GaB5N4Sb2 (Amm2)

This crystal was built from AlB5N4P2 (Amm2; itself made from BN by substitution) by replacing Al by Ga, then replacing P by Sb.

Method
We optimised the atoms and lattice with plane-wave PBE+D3(BJ) in VASP, keeping the symmetry.

Computing times, on virtual CPUs of a shared server
Method | k-points | One run
PBE+D3(BJ) (VASP) | 11×11×5 | 4.9 min on 2 CPUs
One run is the wall time to compute the 12-atom cell from scratch, at fixed geometry with those k-points, plus any analysis of its bands, orbitals and charges, which differs between methods.

An atom moved by 1.0 Å as the cell relaxed, so its bonds may not be those that it was built with. The cell's proportions changed by 42% as it relaxed. A machine-learned potential finds that this structure, once disturbed, distorts and gains at least 342 meV per atom. The density of states is a broadened average over interpolated bands, and can be 20% or more from the value at the Fermi level itself.

Structure
Orthorhombic, Amm2 (No. 38), with a = 5.908 Å, b = 2.708 Å, c = 18.961 Å
B 2b (1/2, 0, 0.9584), 2a (0, 0, 0.9488), 2b (1/2, 0, 0.6941), 2a (0, 0, 0.7231), 2a (0, 0, 0.3361)
N 2a (0, 0, 0.2599), 2b (1/2, 0, 0.7653), 2a (0, 0, 0.8742), 2b (1/2, 0, 0.4268)
Ga 2b (1/2, 0, 0.3283)
Sb 2a (0, 0, 0.6015), 2b (1/2, 0, 0.0836)

Properties
Property | PBE+D3(BJ)
Formation energy (eV/atom) | 0.214
Volume per atom (Å³) | 12.64
Density of states within 0.4 eV of E_F (states/eV per atom) | 0.31

It has no band gap in PBE+D3(BJ). Local-orbital LDA in the program CP2K disagrees on the formation energy, giving 0.082 eV/atom.

Stability
In PBE+D3(BJ) it is unstable against its elements.